Relaxed structures: ZnGeSb2

Sheets with different numbers of (001) layers were taken from layered ZnGeSb2, stacked as in the bulk. Indices refer to the conventional cell of the ordered crystal (P-4m2). Each sheet stands free in vacuum, and its atoms and in-plane lattice relaxed.

ZnGeSb2 (P-4m2), relaxed in rev-vdW-DF2 (VASP):
{"group": "P-4m2", "cell": {"a": 4.276, "c": 5.456}, "sites": [["Ge", "1a", 0, 0, 0], ["Sb", "2g", 0, 0.5, 0.6629], ["Zn", "1b", 0.5, 0.5, 0]]}

A sheet of ZnGeSb2 (P-4m2), 1 layer, unstable to distortion according to a learned potential, relaxed in rev-vdW-DF2 (VASP):
4
Lattice="4.1983 0 0 0 4.1983 0 0 0 16.6021" pbc="T T F"
Sb 0 2.099 6.497
Ge 0 0 8.301
Zn 2.099 2.099 8.301
Sb 2.099 0 10.105

A sheet of ZnGeSb2 (P-4m2), 2 layers, relaxed in rev-vdW-DF2 (VASP):
8
Lattice="4.243 0 0 0 4.243 0 0 0 22.123" pbc="T T F"
Sb 0 2.122 6.522
Ge 0 0 8.296
Zn 2.122 2.122 8.332
Sb 2.122 0 10.164
Sb 0 2.122 11.959
Ge 0 0 13.827
Zn 2.122 2.122 13.791
Sb 2.122 0 15.601

A sheet of ZnGeSb2 (P-4m2), 3 layers, relaxed in rev-vdW-DF2 (VASP):
12
Lattice="4.2465 0 0 0 4.2465 0 0 0 27.6439" pbc="T T F"
Sb 0 2.123 6.516
Ge 0 0 8.299
Zn 2.123 2.123 8.309
Sb 2.123 0 10.153
Sb 0 2.123 11.966
Ge 0 0 13.822
Zn 2.123 2.123 13.822
Sb 2.123 0 15.678
Sb 0 2.123 17.491
Ge 0 0 19.345
Zn 2.123 2.123 19.335
Sb 2.123 0 21.128
